Relaxed structures: NbW2Mo5

One point defect at a time was put into NbW2Mo5: Nb vacancy; W vacancy; Nb-on-W antisite. The perfect cell has 32 atoms. Its lattice was held, and the atoms relaxed.

NbW2Mo5 (I4/mmm), relaxed in r2SCAN+D3(BJ):
{"group": "I4/mmm", "cell": {"a": 6.317, "c": 6.315}, "sites": [["Mo", "2b", 0, 0, 0.5], ["Mo", "8f", 0.25, 0.25, 0.25], ["Nb", "2a", 0, 0, 0], ["W", "4c", 0, 0.5, 0]]}

A neutral Nb vacancy in NbW2Mo5 (I4/mmm), 32-atom cell, relaxed in r2SCAN:
{"group": "I4/mmm", "cell": {"a": 8.971, "c": 12.683}, "sites": [["Mo", "4c", 0, 0.5, 0], ["Mo", "4e", 0, 0, 0.2473], ["Mo", "16n", 0, 0.2465, 0.1234], ["Mo", "16n", 0, 0.2506, 0.3748], ["Nb", "2b", 0, 0, 0.5], ["Nb", "4d", 0, 0.5, 0.25], ["W", "8f", 0.25, 0.25, 0.25], ["W", "8h", 0.2479, 0.2479, 0]]}

A neutral Nb vacancy in NbW2Mo5 (I4/mmm), 32-atom cell, relaxed in PBEsol:
{"group": "I4/mmm", "cell": {"a": 8.912, "c": 12.598}, "sites": [["Mo", "4c", 0, 0.5, 0], ["Mo", "4e", 0, 0, 0.2475], ["Mo", "16n", 0, 0.2465, 0.1234], ["Mo", "16n", 0, 0.2505, 0.3748], ["Nb", "2b", 0, 0, 0.5], ["Nb", "4d", 0, 0.5, 0.25], ["W", "8f", 0.25, 0.25, 0.25], ["W", "8h", 0.2479, 0.2479, 0]]}

A neutral Nb vacancy in NbW2Mo5 (I4/mmm), 32-atom cell, relaxed in r2SCAN+D3(BJ):
{"group": "I4/mmm", "cell": {"a": 8.934, "c": 12.63}, "sites": [["Mo", "4c", 0, 0.5, 0], ["Mo", "4e", 0, 0, 0.2473], ["Mo", "16n", 0, 0.2463, 0.1233], ["Mo", "16n", 0, 0.2507, 0.3748], ["Nb", "2b", 0, 0, 0.5], ["Nb", "4d", 0, 0.5, 0.25], ["W", "8f", 0.25, 0.25, 0.25], ["W", "8h", 0.2478, 0.2478, 0]]}

A neutral W vacancy in NbW2Mo5 (I4/mmm), 32-atom cell, relaxed in r2SCAN:
{"group": "Fmmm", "cell": {"a": 12.683, "b": 12.687, "c": 12.687}, "sites": [["Mo", "8d", 0.25, 0, 0.25], ["Mo", "8h", 0, 0.2478, 0], ["Mo", "32p", 0.1246, 0.1246, 0.3748], ["Mo", "32p", 0.1247, 0.1247, 0.1239], ["Nb", "8e", 0.25, 0.25, 0], ["Nb", "8i", 0, 0, 0.2479], ["W", "4b", 0, 0, 0.5], ["W", "8c", 0, 0.25, 0.25], ["W", "8f", 0.25, 0.25, 0.25], ["W", "8g", 0.2483, 0, 0]]}

A neutral W vacancy in NbW2Mo5 (I4/mmm), 32-atom cell, relaxed in PBEsol:
{"group": "Fmmm", "cell": {"a": 12.598, "b": 12.604, "c": 12.604}, "sites": [["Mo", "8d", 0.25, 0, 0.25], ["Mo", "8h", 0, 0.2479, 0], ["Mo", "32p", 0.1246, 0.1246, 0.1237], ["Mo", "32p", 0.1246, 0.1246, 0.3748], ["Nb", "8e", 0.25, 0.25, 0], ["Nb", "8i", 0, 0, 0.2479], ["W", "4b", 0, 0, 0.5], ["W", "8c", 0, 0.25, 0.25], ["W", "8f", 0.25, 0.25, 0.25], ["W", "8g", 0.2483, 0, 0]]}

A neutral W vacancy in NbW2Mo5 (I4/mmm), 32-atom cell, relaxed in r2SCAN+D3(BJ):
{"group": "Fmmm", "cell": {"a": 12.63, "b": 12.634, "c": 12.634}, "sites": [["Mo", "8d", 0.25, 0, 0.25], ["Mo", "8h", 0, 0.2477, 0], ["Mo", "32p", 0.1245, 0.1246, 0.1237], ["Mo", "32p", 0.1247, 0.1246, 0.3747], ["Nb", "8e", 0.25, 0.25, 0], ["Nb", "8i", 0, 0, 0.2479], ["W", "4b", 0, 0, 0.5], ["W", "8c", 0, 0.25, 0.25], ["W", "8f", 0.25, 0.25, 0.25], ["W", "8g", 0.2482, 0, 0]]}

A neutral Nb-on-W antisite in NbW2Mo5 (I4/mmm), 32-atom cell, relaxed in r2SCAN:
{"group": "Fmmm", "cell": {"a": 12.683, "b": 12.687, "c": 12.687}, "sites": [["Mo", "8d", 0.25, 0, 0.25], ["Mo", "8h", 0, 0.2493, 0.5], ["Mo", "32p", 0.1247, 0.1248, 0.3752], ["Mo", "32p", 0.1259, 0.1258, 0.1258], ["Nb", "4a", 0, 0, 0], ["Nb", "8e", 0.25, 0.25, 0], ["Nb", "8i", 0, 0, 0.2506], ["W", "4b", 0, 0, 0.5], ["W", "8c", 0, 0.25, 0.25], ["W", "8f", 0.25, 0.25, 0.25], ["W", "8g", 0.2494, 0, 0.5]]}

A neutral Nb-on-W antisite in NbW2Mo5 (I4/mmm), 32-atom cell, relaxed in PBEsol:
{"group": "Fmmm", "cell": {"a": 12.598, "b": 12.604, "c": 12.604}, "sites": [["Mo", "8d", 0.25, 0, 0.25], ["Mo", "8h", 0, 0.2494, 0.5], ["Mo", "32p", 0.1248, 0.1248, 0.3752], ["Mo", "32p", 0.1258, 0.1257, 0.1257], ["Nb", "4a", 0, 0, 0], ["Nb", "8e", 0.25, 0.25, 0], ["Nb", "8i", 0, 0, 0.2505], ["W", "4b", 0, 0, 0.5], ["W", "8c", 0, 0.25, 0.25], ["W", "8f", 0.25, 0.25, 0.25], ["W", "8g", 0.2495, 0, 0.5]]}

A neutral Nb-on-W antisite in NbW2Mo5 (I4/mmm), 32-atom cell, relaxed in r2SCAN+D3(BJ):
{"group": "Fmmm", "cell": {"a": 12.63, "b": 12.634, "c": 12.634}, "sites": [["Mo", "8d", 0.25, 0, 0.25], ["Mo", "8h", 0, 0.2494, 0.5], ["Mo", "32p", 0.1248, 0.1248, 0.3752], ["Mo", "32p", 0.1258, 0.1258, 0.1258], ["Nb", "4a", 0, 0, 0], ["Nb", "8e", 0.25, 0.25, 0], ["Nb", "8i", 0, 0, 0.2505], ["W", "4b", 0, 0, 0.5], ["W", "8c", 0, 0.25, 0.25], ["W", "8f", 0.25, 0.25, 0.25], ["W", "8g", 0.2494, 0, 0.5]]}
